Relaxed structures: Ta

In pure Ta, every Ta atom was replaced by V or Cr. Each began in the structure of Ta, and the atoms and the lattice relaxed within its symmetry.

Cr (Im-3m), relaxed in WC (SIESTA):
{"group": "Im-3m", "cell": {"a": 2.82}, "sites": [["Cr", "2a", 0, 0, 0]]}
